Relaxed structures: Nb8AsP7

Shear strain was applied to Nb8AsP7 between [100] and [010]. The strain is the decrease of the right angle between them, in hundredths of a radian. Indices refer to the conventional cell of the ordered crystal (C2). On the tetragonal axes of the simpler crystal in which P and As aren't told apart, [010] is of the type <001> and [100] is of the type <110>. Only the atoms relaxed in the strained cells.

Nb8AsP7 (C2), +1.5% shear strain between [100] and [010], relaxed in PBE (GPAW):
16
Lattice="-2.3338 5.7105 0 -2.4197 -5.7461 0 -0.0396 -0.0003 9.5048" pbc="T T T"
Nb -2.382 -0.018 0.01
P -2.335 4.761 0.009
Nb -1.216 -2.869 1.181
P -1.168 1.914 1.164
Nb -2.426 -5.736 2.347
P -2.382 -0.958 2.387
Nb -3.576 -2.923 3.529
P -3.546 1.889 3.549
Nb -2.402 0.008 4.763
As -2.355 4.753 4.763
P -1.209 1.906 5.937
Nb -1.271 -2.905 5.953
P -2.416 -0.958 7.137
Nb -0.042 0.011 7.179
P -3.585 1.896 8.323
Nb -1.209 2.861 8.304

Nb8AsP7 (C2), +3% shear strain between [100] and [010], relaxed in PBE (GPAW):
16
Lattice="-2.2908 5.6926 0 -2.4627 -5.7639 0 -0.0396 -0.0006 9.5048" pbc="T T T"
Nb -2.386 -0.037 0.02
P -2.295 4.743 0.018
Nb -1.242 -2.878 1.17
P -1.149 1.905 1.154
Nb -2.474 -5.755 2.357
P -2.385 -0.976 2.396
Nb -3.603 -2.95 3.518
P -3.528 1.863 3.54
Nb -2.407 -0.011 4.773
As -2.314 4.735 4.774
Nb -1.297 -2.912 5.942
P -1.191 1.897 5.928
P -2.419 -0.976 7.146
Nb -0.047 0.012 7.189
P -3.566 1.87 8.313
Nb -1.192 2.852 8.295

Nb8AsP7 (C2), +4.5% shear strain between [100] and [010], relaxed in PBE (GPAW):
16
Lattice="-2.2479 5.6748 0 -2.5056 -5.7818 0 -0.0396 -0.0009 9.5048" pbc="T T T"
Nb -2.39 -0.056 0.03
P -2.255 4.725 0.027
P -1.131 1.895 1.145
Nb -1.266 -2.887 1.161
P -2.388 -0.994 2.405
Nb -0.015 0.008 2.367
Nb -3.63 -2.978 3.509
P -3.51 1.836 3.531
Nb -2.412 -0.03 4.782
As -2.273 4.717 4.785
Nb -1.322 -2.92 5.931
P -1.173 1.887 5.919
P -2.422 -0.994 7.155
Nb -0.05 0.013 7.199
P -3.547 1.843 8.304
Nb -1.175 2.843 8.286
